Relaxed structures: TiWNi3Al3

Shear strain was applied to TiWNi3Al3 between [11-20] and [0001]. The strain is the decrease of the right angle between them, in hundredths of a radian. Only the atoms relaxed in the strained cells.

TiWNi3Al3 (R3m), +1.2% shear strain between [11-20] and [0001], relaxed in PBEsol (VASP):
8
Lattice="2.0722 0.0124 3.5887 4.144 0.0247 -0.0002 -4.1014 7.0331 -2.3925" pbc="T T T"
Al -2.038 6.006 -1.196
Ti 0.003 0.343 0
Ni 0.019 2.838 0
Ni 0.028 5.277 0
Al 2.083 1.785 1.196
Al 2.099 4.556 1.196
Ni 4.151 0.687 2.392
W 4.165 3.273 2.392

TiWNi3Al3 (R3m), +3.6% shear strain between [11-20] and [0001], relaxed in PBEsol (VASP):
8
Lattice="2.0722 0.0373 3.5887 4.144 0.0744 -0.0002 -4.0167 6.9834 -2.3925" pbc="T T T"
Al -1.971 5.98 -1.195
Ti 0.009 0.345 -0.002
Ni 0.055 2.839 0
Ni 0.085 5.277 0.003
Al 2.105 1.809 1.195
Al 2.151 4.581 1.196
Ni 4.165 0.736 2.39
W 4.206 3.322 2.393
